Relaxed structures: Ge3SiO8

One point defect at a time was put into Ge3SiO8: O vacancy (site 3 of 4); Ge vacancy (site 2 of 2). The perfect cell has 24 atoms. Its lattice was held, and the atoms relaxed.

A neutral O vacancy (site 3 of 4) in Ge3SiO8 (C2), 24-atom cell, relaxed in r2SCAN (VASP):
23
Lattice="0 7.0426 0 -7.048 0 0.0033 3.5206 -3.5213 7.0243" pbc="T T T"
Si -6.964 2.152 0.009
Si -3.618 5.859 0.123
O -1.201 2.995 0.512
O -6.451 1.163 1.162
O -3.126 4.881 1.293
Ge -5.434 -0.241 1.483
Ge -2.219 3.49 1.821
O 0.357 5.591 1.877
O -3.424 2.281 2.172
O -4.878 0.113 3.146
O -1.402 3.918 3.297
Ge 0.048 4.905 3.444
Ge -3.655 1.263 3.579
O -2.149 0.394 3.794
O 1.347 3.796 3.823
O -0.114 -1.136 4.883
O -4 2.064 5.109
Ge -1.286 0.098 5.27
Ge 2.125 3.539 5.353
O -3.83 -2.195 5.685
O -0.511 1.582 5.78
O -2.262 -0.334 6.634
O 1.028 3.429 6.729

A neutral O vacancy (site 3 of 4) in Ge3SiO8 (C2), 24-atom cell, relaxed in PBEsol (VASP):
23
Lattice="0 7.0571 0 -7.0642 0 0.0024 3.5296 -3.5285 7.0893" pbc="T T T"
Si -6.981 2.139 0.005
Si -3.629 5.857 0.125
O -1.199 2.995 0.523
O -6.458 1.147 1.163
O -3.129 4.884 1.307
Ge -5.427 -0.244 1.506
Ge -2.207 3.499 1.841
O 0.379 5.596 1.9
O -3.424 2.295 2.195
O -4.887 0.129 3.173
O -1.404 3.944 3.325
Ge 0.053 4.929 3.477
Ge -3.662 1.284 3.611
O -2.155 0.404 3.831
O 1.342 3.803 3.864
O -0.11 -1.125 4.921
O -4.019 2.068 5.152
Ge -1.302 0.096 5.315
Ge 2.113 3.543 5.401
O -3.852 -2.205 5.734
O -0.527 1.582 5.836
O -2.266 -0.347 6.688
O 1.022 3.435 6.788

A neutral Ge vacancy (site 2 of 2) in Ge3SiO8 (C2), 24-atom cell, spin-polarized, relaxed in r2SCAN (VASP):
23
Lattice="0 7.0426 0 -7.048 0 0.0033 3.5206 -3.5213 7.0243" pbc="T T T"
O -5.118 6.123 0.207
O -0.79 3.392 0.629
O -3.347 4.424 0.981
O -6.098 1.51 1.187
Ge -5.636 -0.094 1.665
Ge -2.075 3.572 1.79
O -2.716 1.987 2.135
O -0.027 -0.816 2.334
O -4.49 0.001 2.982
O -1.682 4.311 3.336
Ge -3.37 1.22 3.556
Ge -0.297 -1.741 3.795
O 1.096 4.196 3.903
O -2.067 0.215 4.256
O -4.015 2.278 4.768
O -0.281 1.12 5.235
Ge 1.981 3.57 5.268
O -0.281 -1.089 5.482
O 2.972 -2.23 5.975
O -2.168 -0.301 6.28
O 0.928 2.963 6.52
Si -0.236 1.841 6.763
Si -3.336 -1.247 7.009

A neutral Ge vacancy (site 2 of 2) in Ge3SiO8 (C2), 24-atom cell, spin-polarized, relaxed in PBEsol (VASP):
23
Lattice="0 7.0571 0 -7.0642 0 0.0024 3.5296 -3.5285 7.0893" pbc="T T T"
O -5.137 6.122 0.22
O -0.786 3.398 0.635
O -3.349 4.429 0.996
O -6.106 1.51 1.2
Ge -5.633 -0.095 1.683
Ge -2.066 3.584 1.807
O -2.718 1.997 2.157
O -0.019 -0.816 2.35
O -4.487 0.003 3.006
O -1.684 4.33 3.357
Ge -3.378 1.242 3.588
Ge -0.292 -1.736 3.82
O 1.105 4.209 3.933
O -2.075 0.245 4.313
O -4.034 2.285 4.814
O -0.291 1.107 5.297
Ge 1.97 3.577 5.314
O -0.29 -1.08 5.505
O 2.967 -2.249 6.039
O -2.17 -0.324 6.332
O 0.92 2.97 6.575
Si -0.24 1.831 6.828
Si -3.344 -1.263 7.072
